Relaxed structures: Pd5SnP

In Pd5SnP, every Sn atom was replaced by Ge or Pb. Each began in the structure of Pd5SnP, and the atoms and the lattice relaxed within its symmetry.

Pd5SnP (P4/mmm), relaxed in r2SCAN (VASP):
{"group": "P4/mmm", "cell": {"a": 3.962, "c": 6.98}, "sites": [["P", "1b", 0, 0, 0.5], ["Pd", "1a", 0, 0, 0], ["Pd", "4i", 0, 0.5, 0.299], ["Sn", "1c", 0.5, 0.5, 0]]}

Pd5SnP (P4/mmm), relaxed in PBEsol (VASP):
{"group": "P4/mmm", "cell": {"a": 3.93, "c": 6.927}, "sites": [["P", "1b", 0, 0, 0.5], ["Pd", "1a", 0, 0, 0], ["Pd", "4i", 0, 0.5, 0.2988], ["Sn", "1c", 0.5, 0.5, 0]]}

Pd5SnP (P4/mmm), relaxed in WC (Quantum ESPRESSO):
{"group": "P4/mmm", "cell": {"a": 3.94, "c": 6.948}, "sites": [["P", "1b", 0, 0, 0.5], ["Pd", "1a", 0, 0, 0], ["Pd", "4i", 0, 0.5, 0.2985], ["Sn", "1c", 0.5, 0.5, 0]]}

Pd5SnP (P4/mmm), relaxed in vdW-DF3-opt2 (Quantum ESPRESSO):
{"group": "P4/mmm", "cell": {"a": 3.961, "c": 7.001}, "sites": [["P", "1b", 0, 0, 0.5], ["Pd", "1a", 0, 0, 0], ["Pd", "4i", 0, 0.5, 0.2987], ["Sn", "1c", 0.5, 0.5, 0]]}

Pd5SnP (P4/mmm), relaxed in LAK (VASP):
{"group": "P4/mmm", "cell": {"a": 4.043, "c": 7.129}, "sites": [["P", "1b", 0, 0, 0.5], ["Pd", "1a", 0, 0, 0], ["Pd", "4i", 0, 0.5, 0.3006], ["Sn", "1c", 0.5, 0.5, 0]]}

Pd5GeP (P4/mmm), unstable to distortion according to a learned potential, relaxed in PBEsol (VASP):
{"group": "P4/mmm", "cell": {"a": 3.871, "c": 6.818}, "sites": [["Ge", "1c", 0.5, 0.5, 0], ["P", "1b", 0, 0, 0.5], ["Pd", "1a", 0, 0, 0], ["Pd", "4i", 0, 0.5, 0.2927]]}

Pd5GeP (P4/mmm), unstable to distortion according to a learned potential, relaxed in vdW-DF3-opt2 (Quantum ESPRESSO):
{"group": "P4/mmm", "cell": {"a": 3.9, "c": 6.906}, "sites": [["Ge", "1c", 0.5, 0.5, 0], ["P", "1b", 0, 0, 0.5], ["Pd", "1a", 0, 0, 0], ["Pd", "4i", 0, 0.5, 0.293]]}

Pd5PbP (P4/mmm), relaxed in PBEsol (VASP):
{"group": "P4/mmm", "cell": {"a": 3.946, "c": 7.079}, "sites": [["P", "1b", 0, 0, 0.5], ["Pb", "1c", 0.5, 0.5, 0], ["Pd", "1a", 0, 0, 0], ["Pd", "4i", 0, 0.5, 0.3048]]}

Pd5PbP (P4/mmm), relaxed in WC (Quantum ESPRESSO):
{"group": "P4/mmm", "cell": {"a": 3.956, "c": 7.095}, "sites": [["P", "1b", 0, 0, 0.5], ["Pb", "1c", 0.5, 0.5, 0], ["Pd", "1a", 0, 0, 0], ["Pd", "4i", 0, 0.5, 0.3042]]}

Pd5PbP (P4/mmm), relaxed in vdW-DF3-opt2 (Quantum ESPRESSO):
{"group": "P4/mmm", "cell": {"a": 3.978, "c": 7.159}, "sites": [["P", "1b", 0, 0, 0.5], ["Pb", "1c", 0.5, 0.5, 0], ["Pd", "1a", 0, 0, 0], ["Pd", "4i", 0, 0.5, 0.3046]]}

Pd5PbP (P4/mmm), relaxed in LAK (VASP):
{"group": "P4/mmm", "cell": {"a": 4.059, "c": 7.383}, "sites": [["P", "1b", 0, 0, 0.5], ["Pb", "1c", 0.5, 0.5, 0], ["Pd", "1a", 0, 0, 0], ["Pd", "4i", 0, 0.5, 0.3089]]}

Pd5GeP (P4/mmm), held on the lattice of Pd5SnP, relaxed in r2SCAN (VASP):
{"group": "P4/mmm", "cell": {"a": 3.961, "c": 6.98}, "sites": [["Ge", "1c", 0.5, 0.5, 0], ["P", "1b", 0, 0, 0.5], ["Pd", "1a", 0, 0, 0], ["Pd", "4i", 0, 0.5, 0.294]]}

Pd5GeP (P4/mmm), held on the lattice of Pd5SnP, relaxed in PBEsol (VASP):
{"group": "P4/mmm", "cell": {"a": 3.93, "c": 6.927}, "sites": [["Ge", "1c", 0.5, 0.5, 0], ["P", "1b", 0, 0, 0.5], ["Pd", "1a", 0, 0, 0], ["Pd", "4i", 0, 0.5, 0.2939]]}

Pd5GeP (P4/mmm), held on the lattice of Pd5SnP, relaxed in vdW-DF3-opt2 (Quantum ESPRESSO):
{"group": "P4/mmm", "cell": {"a": 3.961, "c": 7.001}, "sites": [["Ge", "1c", 0.5, 0.5, 0], ["P", "1b", 0, 0, 0.5], ["Pd", "1a", 0, 0, 0], ["Pd", "4i", 0, 0.5, 0.294]]}
